Trigonal Hf3Ta2TiN6 from first principles

Hf3Ta2TiN6 was modelled from Hf3Ta2NbN6 (P3m1; itself made from HfN by substitution) by replacing Nb by W, then replacing W by Ti.

We optimised the atoms and lattice with plane-wave PBEsol in VASP, keeping the symmetry. We then ran the hybrid HSE06 (VASP) on the result. For comparison we relaxed it with the machine-learned potential MACE-MPA-0.

Computing times, on virtual CPUs of a shared Intel Xeon server
Method | k-points | One run
PBEsol (VASP) | 12×12×2 | not given
r2SCAN (VASP) | 12×12×2 | not given
sX-LDA (VASP) | 7×7×1 | not given
HSE06 (VASP) | 12×12×2 | not given
RPA@r2SCAN (VASP) | n/a | not given
MACE-MPA-0 | n/a | under 1 s on 1 CPU
PBEsol+DMFT (w2dynamics) | 16×16×2 | 12 min on 8 CPUs
One run is the wall time to compute the 12-atom cell from scratch, at fixed geometry with those k-points, plus any analysis of its bands, orbitals and charges, which differs between methods. HSE06 (VASP) takes its exact exchange from every second k-point along each axis. The RPA's time for a cell covers about twenty starts of its program, on the primitive cell and several k-meshes, which count as one run. DMFT's k-points and times are for primitive cells, which can have fewer atoms, and one run covers its bands and all the iterations of its loop.

HSE06 tends to make a metal's bands too wide and its moments too large, so a GGA is often nearer to measurement. The density of states is a broadened average over interpolated bands, and can be 20% or more from the value at the Fermi level itself.

The crystal is trigonal (P3m1). Its primitive cell in fractional coordinates:
a, b, c = 3.029, 3.029, 16.159 Å; α, β, γ = 90°, 90°, 120°
N 0.3333 0.6667 0.9948
N 0.3333 0.6667 0.1655
N 0.3333 0.6667 0.3319
N 0.3333 0.6667 0.4988
N 0.3333 0.6667 0.6702
N 0.3333 0.6667 0.8386
Ti 0 0 0.9178
Hf 0.6667 0.3333 0.0763
Hf 0 0 0.5882
Hf 0.6667 0.3333 0.7542
Ta 0 0 0.2465
Ta 0.6667 0.3333 0.4174

Property | PBEsol | HSE06 | MACE-MPA-0
Formation energy (eV/atom) | −1.685 | n/a | −1.541
Volume per atom (Å³) | 10.70 | n/a | 10.95
Bulk modulus (GPa) | n/a | n/a | 297
Density of states within 0.4 eV of E_F (states/eV per atom) | 0.27 | 0.18 | n/a

It has no band gap in PBEsol, and the states at the Fermi level are mainly Hf d and Ti d. It has none in HSE06 either. Dynamical mean-field theory (PBEsol+DMFT in w2dynamics; U = 4.6 eV and J = 0.57 eV on Ti d; a static U of 6 eV on N p) describes the paramagnet at 600 K. Such results depend on U and J, and some true Mott insulators stay metals. The paramagnet is a Fermi liquid. It has a mass enhancement of 1.0 and no large unscreened d moment.

At 0 K, MACE-MPA-0 finds no imaginary vibration in a supercell of 48 atoms. The RPA's numerical error is about 5 meV per atom in a crystal with a clear gap and 15 in one without, or at times three times that, so it doesn't resolve smaller differences. In RPA@r2SCAN (VASP), at the PBEsol geometry and so with some strain energy, this crystal's formation energy from the elements is −1.511 eV/atom.